Relaxed structures: FeCo2Ni

In FeCo2Ni, every Fe atom was replaced by Cu, Ru or Ir. Each began in the structure of FeCo2Ni, and the atoms and the lattice relaxed within its symmetry.

IrCo2Ni (P-6m2), held on the lattice of FeCo2Ni, spin-polarized, relaxed in PBEsol (VASP):
{"group": "P-6m2", "cell": {"a": 2.454, "c": 8.085}, "sites": [["Co", "2h", "1/3", "2/3", 0.2389], ["Ir", "1b", 0, 0, 0.5], ["Ni", "1a", 0, 0, 0]]}
